Relaxed structures: In2PAs

One point defect at a time was put into In2PAs: P vacancy (site 2 of 3); In vacancy (site 2 of 5); In vacancy (site 3 of 5). The perfect cell has 32 atoms. Its lattice was held, and the atoms relaxed.

In2PAs (Pmm2), relaxed in N12 (VASP):
{"group": "Pmm2", "cell": {"a": 4.215, "b": 16.87, "c": 5.948}, "sites": [["As", "2g", 0, 0.2466, 0.7502], ["As", "2h", 0.5, 0.3741, 0.2495], ["In", "1c", 0.5, 0, 0.5092], ["In", "1d", 0.5, 0.5, 0.5083], ["In", "2g", 0, 0.1204, 0.0087], ["In", "2g", 0, 0.3768, 0.9915], ["In", "2h", 0.5, 0.244, 0.4914], ["P", "1a", 0, 0, 0.7517], ["P", "1b", 0, 0.5, 0.7474], ["P", "2h", 0.5, 0.1202, 0.2504]]}

A neutral P vacancy (site 2 of 3) in In2PAs (Pmm2), 32-atom cell, spin-polarized, relaxed in r2SCAN (VASP):
{"group": "Amm2", "cell": {"a": 16.998, "b": 8.496, "c": 11.997}, "sites": [["As", "4c", 0.2338, 0, 0.1224], ["As", "4c", 0.2461, 0, 0.6247], ["As", "8f", 0.3729, 0.2499, 0.3748], ["In", "4c", 0.0954, 0, 0.0028], ["In", "4c", 0.1204, 0, 0.4944], ["In", "4c", 0.3709, 0, 0.0049], ["In", "4c", 0.376, 0, 0.504], ["In", "4d", 0, 0.2483, 0.2427], ["In", "4e", 0.5, 0.2499, 0.2465], ["In", "8f", 0.2425, 0.2497, 0.2539], ["P", "2a", 0, 0, 0.6229], ["P", "2b", 0.5, 0, 0.1242], ["P", "2b", 0.5, 0, 0.6259], ["P", "8f", 0.1183, 0.2486, 0.8757]]}

A neutral P vacancy (site 2 of 3) in In2PAs (Pmm2), 32-atom cell, spin-polarized, relaxed in PBEsol (GPAW) (doubtful):
{"group": "Amm2", "cell": {"a": 16.906, "b": 8.445, "c": 11.931}, "sites": [["As", "4c", 0.2331, 0, 0.1227], ["As", "4c", 0.2459, 0, 0.6245], ["As", "8f", 0.3729, 0.2498, 0.875], ["In", "4c", 0.0946, 0, 0.0031], ["In", "4c", 0.1201, 0, 0.4937], ["In", "4c", 0.3707, 0, 0.0059], ["In", "4c", 0.3761, 0, 0.5042], ["In", "4d", 0, 0.2454, 0.2407], ["In", "4e", 0.5, 0.25, 0.7466], ["In", "8f", 0.2422, 0.2499, 0.7543], ["P", "2a", 0, 0, 0.6229], ["P", "2b", 0.5, 0, 0.1245], ["P", "2b", 0.5, 0, 0.626], ["P", "8f", 0.1176, 0.2482, 0.8755]]}

A neutral P vacancy (site 2 of 3) in In2PAs (Pmm2), 32-atom cell, spin-polarized, relaxed in N12 (VASP) (doubtful):
{"group": "Amm2", "cell": {"a": 16.87, "b": 8.43, "c": 11.896}, "sites": [["As", "4c", 0.2352, 0, 0.1234], ["As", "4c", 0.2457, 0, 0.6247], ["As", "8f", 0.3731, 0.2499, 0.8752], ["In", "4c", 0.0983, 0, 0.0009], ["In", "4c", 0.1199, 0, 0.4937], ["In", "4c", 0.372, 0, 0.0057], ["In", "4c", 0.3762, 0, 0.5046], ["In", "4d", 0, 0.2477, 0.2416], ["In", "4e", 0.5, 0.25, 0.246], ["In", "8f", 0.2422, 0.2499, 0.7547], ["P", "2a", 0, 0, 0.6227], ["P", "2b", 0.5, 0, 0.1248], ["P", "2b", 0.5, 0, 0.6261], ["P", "8f", 0.1177, 0.2491, 0.8751]]}

A neutral In vacancy (site 2 of 5) in In2PAs (Pmm2), 32-atom cell, spin-polarized, relaxed in r2SCAN (VASP):
{"group": "Amm2", "cell": {"a": 16.998, "b": 8.496, "c": 11.997}, "sites": [["As", "4c", 0.3717, 0, 0.6218], ["As", "4c", 0.3736, 0, 0.1239], ["As", "8f", 0.245, 0.2489, 0.873], ["In", "2a", 0, 0, 0.9927], ["In", "2b", 0.5, 0, 0.4954], ["In", "2b", 0.5, 0, 0.996], ["In", "4c", 0.2371, 0, 0.5037], ["In", "4c", 0.2419, 0, 0.0052], ["In", "8f", 0.1145, 0.2473, 0.7473], ["In", "8f", 0.3751, 0.2491, 0.7536], ["P", "4c", 0.1136, 0, 0.6231], ["P", "4c", 0.1195, 0, 0.1271], ["P", "4d", 0, 0.2418, 0.3832], ["P", "4e", 0.5, 0.2495, 0.8742]]}

A neutral In vacancy (site 2 of 5) in In2PAs (Pmm2), 32-atom cell, spin-polarized, relaxed in PBEsol (GPAW):
{"group": "Amm2", "cell": {"a": 16.906, "b": 8.445, "c": 11.931}, "sites": [["As", "4c", 0.3696, 0, 0.6216], ["As", "4c", 0.373, 0, 0.1241], ["As", "8f", 0.2434, 0.2492, 0.8731], ["In", "2a", 0, 0, 0.9906], ["In", "2b", 0.5, 0, 0.4965], ["In", "2b", 0.5, 0, 0.9966], ["In", "4c", 0.2323, 0, 0.5056], ["In", "4c", 0.2407, 0, 0.0055], ["In", "8f", 0.113, 0.2442, 0.7463], ["In", "8f", 0.3745, 0.2491, 0.7543], ["P", "4c", 0.1033, 0, 0.6171], ["P", "4c", 0.1183, 0, 0.1279], ["P", "4d", 0, 0.2351, 0.3865], ["P", "4e", 0.5, 0.2495, 0.8745]]}

A neutral In vacancy (site 2 of 5) in In2PAs (Pmm2), 32-atom cell, spin-polarized, relaxed in N12 (VASP):
{"group": "Amm2", "cell": {"a": 16.87, "b": 8.43, "c": 11.896}, "sites": [["As", "4c", 0.3719, 0, 0.6228], ["As", "4c", 0.3734, 0, 0.1242], ["As", "8f", 0.2444, 0.2494, 0.8736], ["In", "2a", 0, 0, 0.9917], ["In", "2b", 0.5, 0, 0.4952], ["In", "2b", 0.5, 0, 0.9958], ["In", "4c", 0.2363, 0, 0.5057], ["In", "4c", 0.2411, 0, 0.0055], ["In", "8f", 0.1144, 0.246, 0.7457], ["In", "8f", 0.3752, 0.2495, 0.7547], ["P", "4c", 0.1118, 0, 0.6215], ["P", "4c", 0.1187, 0, 0.127], ["P", "4d", 0, 0.2433, 0.3811], ["P", "4e", 0.5, 0.2495, 0.8747]]}

A neutral In vacancy (site 3 of 5) in In2PAs (Pmm2), 32-atom cell, spin-polarized, relaxed in r2SCAN (VASP):
31
Lattice="-4.2482 0 5.9986 4.2482 0 5.9986 0 16.9981 0" pbc="T T T"
In -0.002 10.569 0.029
P -0.004 0.055 1.498
P -0.003 8.459 1.466
As -0.003 12.805 1.473
As 0.184 4.277 1.658
In 2.124 12.814 3.041
In -2.124 12.858 3.043
As 2.124 5.981 4.299
As 2.124 10.553 4.448
P -2.124 2.122 4.512
As -2.124 6.381 4.511
As -2.124 10.638 4.469
P -2.124 14.973 4.495
P 2.124 14.964 4.491
P 2.124 2.092 4.594
In -4.215 2.195 6.021
In -0.033 2.195 6.021
In 0.072 6.318 5.997
In 4.176 6.318 5.997
In 0.002 10.569 6.027
In -0.002 14.988 5.962
P 0.004 0.055 7.496
P 0.003 8.459 7.465
As 0.003 12.805 7.471
As -0.184 4.277 7.657
In 2.124 8.477 8.918
In -2.124 0.081 8.964
In 2.124 0.063 8.977
In 2.124 4.211 8.99
In -2.124 8.284 8.963
In 0.002 14.988 11.96

A neutral In vacancy (site 3 of 5) in In2PAs (Pmm2), 32-atom cell, spin-polarized, relaxed in PBEsol (GPAW):
31
Lattice="-4.2223 0 5.9657 4.2223 0 5.9657 0 16.9059 0" pbc="T T T"
In -0.005 10.497 0.03
P -0.009 8.377 1.449
P 0.007 0.074 1.509
As -0.004 12.73 1.469
As 0.251 4.225 1.693
In 2.111 0.191 3.015
In -2.111 12.795 3.038
In 2.111 12.768 3.036
As 2.111 5.839 4.216
P 2.111 2.345 4.443
As 2.111 10.473 4.416
As -2.111 10.568 4.445
P -2.111 2.11 4.514
As -2.111 6.318 4.491
P -2.111 14.9 4.481
P 2.111 14.918 4.476
In -0.002 14.927 5.944
In 0.028 2.179 5.956
In 4.194 2.179 5.956
In 0.091 6.23 5.96
In 4.132 6.23 5.96
In 0.005 10.497 5.995
P 0.009 8.377 7.415
As 0.004 12.73 7.435
P -0.007 0.074 7.474
As -0.251 4.225 7.659
In 2.111 0.076 8.928
In 2.111 4.162 8.924
In -2.111 8.203 8.896
In 2.111 8.409 8.874
In 0.002 14.927 11.91

A neutral In vacancy (site 3 of 5) in In2PAs (Pmm2), 32-atom cell, spin-polarized, relaxed in N12 (VASP):
31
Lattice="-4.2152 0 5.9482 4.2152 0 5.9482 0 16.8699 0" pbc="T T T"
In -0.001 10.487 0.043
P 0.002 0.056 1.495
P -0.006 8.384 1.455
As -0.001 12.713 1.471
As 0.188 4.207 1.634
In 2.108 12.746 3.036
In -2.108 12.771 3.035
As 2.108 5.938 4.267
As 2.108 10.478 4.422
As -2.108 10.551 4.438
P -2.108 2.084 4.487
P 2.108 2.198 4.469
As -2.108 6.312 4.468
P -2.108 14.869 4.464
P 2.108 14.874 4.464
In 0.012 2.142 5.93
In -0.003 14.89 5.915
In 0.063 6.257 5.955
In 4.152 6.257 5.955
In 0.001 10.487 5.991
P -0.002 0.056 7.443
P 0.006 8.384 7.403
As 0.001 12.713 7.419
As -0.188 4.207 7.582
In 2.108 8.402 8.844
In -2.108 0.129 8.918
In 2.108 0.062 8.892
In 2.108 4.141 8.919
In -2.108 8.234 8.868
In -0.012 2.142 11.879
In 0.003 14.89 11.863
